Hexagonal Fe2Rh3B2C2 from first principles

The starting structure is that of Rh5B4 (P63/mmc), with the Rh on one of its sites replaced by Fe, and the B on one of its sites replaced by C.

VASP relaxed the atoms and the lattice in PBE, with PBE PAW potentials (B, C, Fe_pv, Rh_pv), a 520 eV cutoff, Gaussian smearing of 0.1 eV and 10×10×2 k-points along the computed cell's own vectors. The spins are collinear and spin–orbit coupling is left out, so no moment has an orbital part. An atom's moment is the part within a sphere round it, so the atoms' moments needn't add up to the cell's. In a test, a search of spin orders like the one below ended with antiparallel spins for three in four known antiferromagnets, and with parallel ones for seven in eight ferromagnets.

Computing times, on virtual CPUs of a shared server
Method | k-points | Work | Runs | Total CPU time
PBE (VASP) | 10×10×2 | 1 cell of 18 atoms, relaxed | 6 | 1.9 h
A total includes any relaxation, mostly from another method's geometry, and further runs for band edges, spin states, other properties or references, whose cells and meshes can differ.

A machine-learned potential finds that the relaxed structure, once disturbed, distorts and gains about 92 meV per atom or more. The PBE formation energy is against the pure elements, each relaxed by the same method, and has no fitted corrections. In a test on known compounds, such values lay typically 0.05 eV per atom from measured enthalpies, and over 0.18 in one case of ten. It doesn't show whether the crystal is stable against other compounds.

Net spin moment of the 18-atom cell: PBE gives 0.00 μB
Formation energy: PBE gives 0.009 eV/atom
Volume: PBE gives 9.93 Å³ per atom

In PBE the state given has antiparallel spins that cancel, and no gap or one of under 0.1 eV. Its spins started with sizes of 3 μB on Fe. The crystal was first relaxed from a start with parallel spins, and two other patterns of signs were then tried at that geometry. The lower lay 2 meV per atom of Fe below the first state, so it was relaxed in its turn and is the one given. The first had parallel spins, with a net moment of 1.35 μB for this cell. So small a difference leaves the true order open. The relaxation kept the symmetry of the atoms and their starting spins. Any distortions of under 0.02 Å were then averaged out.

The crystal is hexagonal (P63/mmc). Its 18-atom cell in extended XYZ format, in Å:
18
Lattice="3.2217 0 0 -1.6108 2.79 0 0 0 19.879" pbc="T T T"
B 1.611 0.93 6.092
B 0 1.86 13.787
B 1.611 0.93 3.848
B 0 1.86 16.031
C 1.611 0.93 1.189
C 0 1.86 11.129
C 0 1.86 18.69
C 1.611 0.93 8.75
Fe 1.611 0.93 19.065
Fe 1.611 0.93 10.754
Fe 0 1.86 9.125
Fe 0 1.86 0.814
Rh 0 0 17.091
Rh 0 0 12.728
Rh 0 0 7.151
Rh 1.611 0.93 14.909
Rh 0 0 2.788
Rh 0 1.86 4.97

Spin moments in μB, in the same order of atoms:
PBE: 0.00 0.00 0.00 0.00 −0.03 0.03 −0.03 0.03 0.37 −0.37 −0.37 0.37 0.00 0.00 0.00 0.00 0.00 0.00